Relaxed structures: Sn2SSe

In Sn2SSe, one Sn atom in 14 (next to 3 S) was replaced by Ga or In. All runs used one cell of 28 atoms, in which the atoms and the lattice relaxed.

Sn2SSe (R3m), relaxed in rVV10:
{"group": "R3m", "cell": {"a": 4.106, "c": 23.471}, "sites": [["S", "3a", 0, 0, 0.5713], ["Se", "3a", 0, 0, 0.4006], ["Sn", "3a", 0, 0, 0.1761], ["Sn", "3a", 0, 0, 0.9998]]}

Ga substituting for Sn (next to 3 S) in Sn2SSe (R3m), 1 in 14, relaxed in rVV10:
{"group": "R3", "cell": {"a": 10.739, "c": 23.658}, "sites": [["Ga", "3a", 0, 0, 0.6024], ["S", "3a", 0, 0, 0.0002], ["S", "9b", 0.0482, 0.8036, 0.6675], ["S", "9b", 0.1406, 0.4284, 0.0006], ["Se", "3a", 0, 0, 0.829], ["Se", "9b", 0.0488, 0.8095, 0.4953], ["Se", "9b", 0.1423, 0.4266, 0.8287], ["Sn", "3a", 0, 0, 0.4294], ["Sn", "9b", 0.0464, 0.8065, 0.2722], ["Sn", "9b", 0.0464, 0.8083, 0.0943], ["Sn", "9b", 0.1437, 0.43, 0.4276], ["Sn", "9b", 0.1441, 0.4257, 0.6053]]}

In substituting for Sn (next to 3 S) in Sn2SSe (R3m), 1 in 14, relaxed in rVV10:
{"group": "R3", "cell": {"a": 10.777, "c": 23.698}, "sites": [["In", "3a", 0, 0, 0.0275], ["S", "3a", 0, 0, 0.4293], ["S", "9b", 0.0501, 0.7979, 0.097], ["S", "9b", 0.1399, 0.4285, 0.4292], ["Se", "3a", 0, 0, 0.2578], ["Se", "9b", 0.049, 0.8104, 0.9231], ["Se", "9b", 0.1428, 0.4259, 0.2573], ["Sn", "3a", 0, 0, 0.8563], ["Sn", "9b", 0.044, 0.8063, 0.7011], ["Sn", "9b", 0.0467, 0.8085, 0.523], ["Sn", "9b", 0.1435, 0.4306, 0.8566], ["Sn", "9b", 0.145, 0.4278, 0.0341]]}
